Computed properties of Eu2ZnAl3 (R-3m)

This crystal was derived from Eu2GaAl3 (R-3m) by replacing Ga by Zn.

How was it computed?
We optimised the atoms and lattice with plane-wave PBEsol in VASP, keeping the symmetry. We then ran SCAN (VASP) on the result. For comparison we relaxed it with the machine-learned potential MACE-MPA-0.

Computing times, on virtual CPUs of a shared server
Method | k-points | One run
PBEsol (VASP) | 8×8×8 | 1.8 min on 12 CPUs
SCAN (VASP) | 8×8×8 | 22 min on 12 CPUs
MACE-MPA-0 | n/a | under 1 s on 1 CPU
One run is the wall time to compute the 6-atom cell from scratch, at fixed geometry with those k-points, plus any analysis of its bands, orbitals and charges, which differs between methods.

The density of states is a broadened average over interpolated bands, and can be 20% or more from the value at the Fermi level itself. The orbitals' densities at the program's own Fermi level add up to more than the PBEsol density of states. Two such values in three are over 10% too low, and some by half. PBEsol: Without U the 4f levels lie too near the Fermi level. SCAN: Without U the 4f levels lie too near the Fermi level. Bulk Eu2ZnAl3 was computed with parallel spins. At its relaxed geometry under PBEsol, one antiparallel start ends within 15 meV per magnetic atom, so the true order is left open.

What does the calculation predict?
Property | PBEsol | MACE-MPA-0 | SCAN
Formation energy (eV/atom) | −0.423 | −0.383 | n/a
Spin moment per atom (μB) | 2.33 | n/a | 2.37
Volume per atom (Å³) | 20.50 | 21.69 | n/a
Bulk modulus (GPa) | n/a | 52 | n/a
Density of states at E_F (states/eV per atom) | 1.22 | n/a | 1.06

It has no band gap in PBEsol, and the states at the Fermi level are mainly Eu f. Local-orbital WC in the program PySCF disagrees on the density of states at E_F, giving 0.58 states/eV per atom.

What is known of its stability?
At 0 K, MACE-MPA-0 finds no imaginary vibration in a supercell of 48 atoms.

Where are the atoms?
The crystal is trigonal (R-3m). Its primitive cell in fractional coordinates:
a, b, c = 5.548, 5.548, 5.548 Å; α, β, γ = 60.81°, 60.81°, 60.81°
Al 0 0.5 0.5
Al 0.5 0 0.5
Al 0.5 0.5 0
Zn 0.5 0.5 0.5
Eu 0.8773 0.8773 0.8773
Eu 0.1227 0.1227 0.1227